Relaxed structures: Rb2HfF6

In Rb2HfF6, one Rb atom in 6 was replaced by Na, Ca or Cs. All runs used one cell of 27 atoms, in which the atoms and the lattice relaxed.

Rb2HfF6 (P-3m1), relaxed in PBEsol (VASP):
{"group": "P-3m1", "cell": {"a": 6.079, "c": 4.781}, "sites": [["F", "6i", 0.1582, 0.3164, 0.7708], ["Hf", "1a", 0, 0, 0], ["Rb", "2d", "1/3", "2/3", 0.306]]}

Na substituting for Rb in Rb2HfF6 (P-3m1), 1 in 6, relaxed in PBEsol (VASP):
27
Lattice="-3.0312 -5.2497 4.7555 6.0625 0.0001 4.7556 -3.0314 5.25 4.7558" pbc="T T T"
F 0.307 -1.569 3.442
F 1.381 0.993 3.646
F -1.53 0.618 3.789
Hf -2.996 -5.133 4.744
Hf 0.08 -0.094 4.745
F -3.282 -3.468 5.789
F -1.083 -1.319 5.791
F 1.666 -0.678 5.789
F -1.354 4.97 5.792
F 4.774 -0.873 5.867
F -0.115 1.547 5.867
Rb -3.034 1.749 6.15
Rb 3.029 1.749 6.296
Na -0.003 -3.5 6.88
Rb -3.06 -1.782 8.017
Rb 3.015 -1.713 8.016
Rb 0.038 3.492 8.017
F -1.515 0.515 8.198
F -4.862 1.051 8.198
F 1.476 -4.55 8.4
F 0.167 -1.696 8.401
F 1.298 1.012 8.545
F 3.256 3.616 8.545
Hf -0.123 -0.026 9.5
F -1.423 -1.107 10.544
F -0.602 1.594 10.547
F 1.395 -0.678 10.623

Ca substituting for Rb in Rb2HfF6 (P-3m1), 1 in 6, spin-polarized, relaxed in PBEsol (VASP):
{"group": "R3", "cell": {"a": 10.874, "c": 13.19}, "sites": [["Ca", "3a", 0, 0, 0.1935], ["F", "9b", 0.0328, 0.5257, 0.5916], ["F", "9b", 0.0817, 0.2133, 0.2778], ["F", "9b", 0.1517, 0.3392, 0.5888], ["F", "9b", 0.1642, 0.4306, 0.1101], ["F", "9b", 0.1665, 0.0171, 0.0777], ["F", "9b", 0.1732, 0.4657, 0.3826], ["Hf", "9b", 0.0016, 0.3529, 0.6681], ["Rb", "3a", 0, 0, 0.56], ["Rb", "3a", 0, 0, 0.8862], ["Rb", "9b", 0.0036, 0.6814, 0.7569]]}

Cs substituting for Rb in Rb2HfF6 (P-3m1), 1 in 6, relaxed in PBEsol (VASP):
{"group": "R3", "cell": {"a": 10.605, "c": 14.471}, "sites": [["Cs", "3a", 0, 0, 0.7649], ["F", "9b", 0.0066, 0.4931, 0.0764], ["F", "9b", 0.0074, 0.1799, 0.9246], ["F", "9b", 0.1542, 0.4855, 0.2576], ["F", "9b", 0.1579, 0.3394, 0.7416], ["F", "9b", 0.161, 0.4914, 0.9237], ["F", "9b", 0.1618, 0.336, 0.0769], ["Hf", "9b", 0.005, 0.3353, 0.0004], ["Rb", "3a", 0, 0, 0.1028], ["Rb", "3a", 0, 0, 0.4374], ["Rb", "9b", 0.0001, 0.6672, 0.5636]]}
